Relaxed structures: Cu2HgSiS4

The amount of C in Cu2HgSiS4 was varied, by putting it in place of one S atom (site 3 of 3) in cells of 32 and 16 atoms. In each cell the atoms and the lattice relaxed.

Cu2HgSiS4 (Pmn21), relaxed in r2SCAN+SOC:
{"group": "Pmn2_1", "cell": {"a": 7.592, "b": 6.448, "c": 6.261}, "sites": [["Cu", "4b", 0.2489, 0.827, 0.9985], ["Hg", "2a", 0, 0.6518, 0.4936], ["S", "2a", 0, 0.2898, 0.6632], ["S", "2a", 0, 0.6427, 0.0895], ["S", "4b", 0.2236, 0.1596, 0.1345], ["Si", "2a", 0, 0.3194, 0.0044]]}

C substituting for S (site 3 of 3) in Cu2HgSiS4 (Pmn21), 6.25% C, relaxed in HSE06:
32
Lattice="0.096 6.4291 -6.0333 -0.0203 -6.6522 -6.2614 -7.6639 0.0423 6.1934" pbc="T T T"
Hg -0.011 -2.62 -9.181
Cu -1.805 0.957 -9.227
S -3.746 -2.04 -7.205
S -1.686 0.932 -6.918
Cu -5.726 -1.338 -6.176
Cu -1.805 -1.288 -6.186
Hg -3.791 2.017 -5.96
S 0.03 1.78 -4.048
S -5.539 -1.25 -3.86
S -2.111 -1.099 -3.878
S -7.444 1.737 -3.854
S -3.767 -4.233 -3.781
S -1.97 5.409 -3.797
S -3.818 2.324 -3.483
Si -3.77 -2.218 -3.126
Si -3.701 4.406 -3.077
Cu -1.895 1.084 -2.955
Cu -5.974 0.476 -2.436
S -3.773 -2.047 -0.991
S -5.952 -5.573 -0.852
S -1.728 1.103 -0.652
C -6.095 1.122 -0.637
S -7.572 -2.502 -0.488
S -7.563 4.062 -0.545
Cu -5.406 -0.617 -0.295
Cu -1.838 -1.14 -0.078
Hg -4.376 2.301 -0.096
Si -7.656 -4.584 -0.005
Si -7.598 1.974 0.003
S -5.463 -0.92 2.081
Hg -7.56 -2.235 2.928
Cu -5.628 1.207 3.135

C substituting for S (site 3 of 3) in Cu2HgSiS4 (Pmn21), 6.25% C, relaxed in PBEsol:
32
Lattice="0.0547 6.2974 -6.0005 -0.021 -6.4893 -6.1992 -7.5562 0.0517 6.1197" pbc="T T T"
Cu -1.832 0.941 -9.156
Hg 0.009 -2.5 -9.091
S -3.698 -1.951 -7.105
S -1.72 0.924 -6.902
Si -0.01 -4.481 -6.153
Cu -5.642 -1.271 -6.143
Cu -1.797 -1.209 -6.136
Hg -3.79 2.013 -5.905
S 0 1.735 -3.994
S -5.457 -1.171 -3.896
S -2.047 -1.044 -3.877
S -7.407 1.685 -3.853
S -1.964 5.308 -3.81
S -3.73 -4.196 -3.732
S -3.838 2.19 -3.431
Si -3.709 -2.159 -3.111
Cu -1.905 1.076 -2.967
Si -3.697 4.305 -3.047
Cu -5.852 0.537 -2.501
S -3.716 -1.95 -0.967
S -5.87 -5.444 -0.902
C -6.042 1.104 -0.701
S -1.754 1.092 -0.708
S -7.454 -2.317 -0.482
S -7.494 4.083 -0.53
Cu -5.433 -0.656 -0.334
Cu -1.828 -1.078 -0.066
Hg -4.318 2.192 -0.081
Si -7.502 1.958 -0.039
S -5.4 -0.884 2.043
Hg -7.429 -2.188 2.938
Cu -5.592 1.158 3.075

C substituting for S (site 3 of 3) in Cu2HgSiS4 (Pmn21), 6.25% C, relaxed in r2SCAN:
32
Lattice="0.0865 6.3716 -6.0414 -0.0284 -6.5634 -6.2388 -7.6455 0.0282 6.1753" pbc="T T T"
Cu -1.828 0.967 -9.218
Hg 0.012 -2.541 -9.143
S -3.732 -1.976 -7.169
S -1.701 0.931 -6.938
Si -0.012 -4.554 -6.188
Cu -5.711 -1.311 -6.179
Cu -1.814 -1.236 -6.166
Hg -3.81 2 -5.945
S 0.018 1.755 -4.037
S -5.509 -1.213 -3.899
S -2.09 -1.073 -3.884
S -7.47 1.694 -3.872
S -3.771 -4.213 -3.752
S -1.965 5.37 -3.822
S -3.815 2.273 -3.461
Si -3.752 -2.186 -3.123
Si -3.691 4.368 -3.067
Cu -1.896 1.08 -2.975
Cu -5.976 0.479 -2.478
S -3.758 -1.994 -0.982
S -5.956 -5.522 -0.881
C -6.127 1.091 -0.685
S -1.734 1.088 -0.696
S -7.561 -2.425 -0.461
S -7.564 4.065 -0.518
Cu -5.434 -0.636 -0.319
Cu -1.848 -1.11 -0.065
Hg -4.397 2.232 -0.118
Si -7.585 1.946 -0.016
S -5.434 -0.905 2.075
Hg -7.497 -2.214 2.964
Cu -5.632 1.175 3.112

C substituting for S (site 3 of 3) in Cu2HgSiS4 (Pmn21), 6.25% C, relaxed in r2SCAN+SOC:
32
Lattice="0.079 6.3676 -6.0411 -0.0254 -6.5569 -6.236 -7.626 0.033 6.171" pbc="T T T"
Cu -1.828 0.967 -9.215
Hg 0.007 -2.536 -9.145
S -3.725 -1.983 -7.165
S -1.705 0.935 -6.936
Cu -5.697 -1.3 -6.176
Cu -1.811 -1.231 -6.167
Hg -3.802 2.011 -5.944
S 0.017 1.763 -4.036
S -5.5 -1.207 -3.898
S -2.079 -1.074 -3.885
S -7.455 1.707 -3.877
S -3.762 -4.211 -3.758
S -1.967 5.364 -3.821
S -3.813 2.264 -3.469
Si -3.744 -2.183 -3.125
Si -3.693 4.359 -3.068
Cu -1.893 1.079 -2.974
Cu -5.951 0.494 -2.48
S -3.751 -1.994 -0.984
S -5.93 -5.509 -0.879
C -6.103 1.103 -0.685
S -1.733 1.09 -0.697
S -7.539 -2.411 -0.477
S -7.551 4.072 -0.527
Cu -5.43 -0.633 -0.321
Cu -1.844 -1.106 -0.064
Hg -4.387 2.238 -0.104
Si -7.634 -4.51 -0.017
Si -7.566 1.954 -0.021
S -5.43 -0.911 2.077
Hg -7.485 -2.214 2.967
Cu -5.623 1.169 3.112

C substituting for S (site 3 of 3) in Cu2HgSiS4 (Pmn21), 12.5% C, relaxed in HSE06:
16
Lattice="-0.0789 0.1788 5.975 -0.1093 -6.6076 -0.1827 7.6537 0.13 -0.0948" pbc="T T T"
S 0.02 -4.698 2.032
S 2.112 -0.901 1.964
S 5.535 -0.825 2.091
S 3.774 -3.975 2.244
Cu 5.642 -5.24 2.803
Si 3.854 -1.944 2.762
Hg -0.072 -2.313 2.857
Cu 1.528 -5.881 3.325
S 3.833 -1.778 4.903
C 1.37 -5.263 5.128
S 5.699 -5.208 5.096
S -0.018 -2.338 5.371
Cu 2.204 -0.37 5.616
Hg 3.039 -4.064 5.744
Si -0.142 -4.449 5.801
Cu 5.803 -0.872 5.761

C substituting for S (site 3 of 3) in Cu2HgSiS4 (Pmn21), 12.5% C, relaxed in PBEsol:
16
Lattice="-0.0043 0.1866 5.9679 -0.0338 -6.3329 -0.1988 7.568 0.0345 0.0029" pbc="T T T"
Hg 3.188 -4.21 -0.093
S 0.05 -4.554 1.994
S 2.151 -0.876 1.985
S 5.538 -0.913 2.112
S 3.714 -4.049 2.394
Cu 5.639 -5.147 2.869
Hg 0.072 -2.202 2.855
Si 3.837 -1.967 2.854
Cu 1.779 -5.514 3.255
S 3.879 -1.696 4.987
C 1.483 -5.017 5.066
S 5.727 -4.964 5.112
S 0.119 -2.022 5.359
Cu 2.101 -0.463 5.585
Si 0.022 -4.172 5.762
Cu 5.798 -0.83 5.815

C substituting for S (site 3 of 3) in Cu2HgSiS4 (Pmn21), 12.5% C, relaxed in r2SCAN:
16
Lattice="-0.0734 0.1575 5.9671 -0.1157 -6.5276 -0.1616 7.6649 0.1358 -0.088" pbc="T T T"
S 2.162 -0.883 1.951
S -0.027 -4.673 2.051
S 5.584 -0.824 2.105
S 3.784 -3.966 2.259
Cu 5.63 -5.186 2.818
Si 3.898 -1.935 2.781
Hg 0.064 -2.265 2.887
Cu 1.501 -5.826 3.316
S 3.862 -1.742 4.927
C 1.323 -5.228 5.111
S 5.687 -5.157 5.087
S -0.043 -2.278 5.412
Cu 2.186 -0.397 5.595
Si 7.509 -4.274 5.716
Hg 3.01 -4.057 5.723
Cu 5.795 -0.852 5.794

C substituting for S (site 3 of 3) in Cu2HgSiS4 (Pmn21), 12.5% C, relaxed in r2SCAN+SOC:
16
Lattice="-0.0679 0.1594 5.9709 -0.1034 -6.5103 -0.1641 7.6453 0.1213 -0.0808" pbc="T T T"
S -0.012 -4.653 2.045
S 2.151 -0.891 1.959
S 5.572 -0.838 2.106
S 3.775 -3.979 2.267
Cu 5.63 -5.187 2.824
Si 3.884 -1.944 2.787
Hg 0.052 -2.261 2.888
Cu 1.527 -5.799 3.317
S 3.856 -1.75 4.932
C 1.349 -5.205 5.114
S 5.687 -5.144 5.092
S -0.025 -2.255 5.401
Cu 2.175 -0.404 5.599
Si -0.133 -4.387 5.803
Hg 3.026 -4.054 5.752
Cu 5.787 -0.856 5.798
